Relaxed structures: MgTiO3

In MgTiO3, every Ti atom was replaced by Si, Ge or Sn. Each began in the structure of MgTiO3, and the atoms and the lattice relaxed within its symmetry.

MgSiO3 (R-3), relaxed in PBE (GPAW):
{"group": "R-3", "cell": {"a": 4.796, "c": 13.733}, "sites": [["Mg", "6c", 0, 0, 0.3606], ["O", "18f", 0.0117, 0.6306, 0.4262], ["Si", "6c", 0, 0, 0.1579]]}
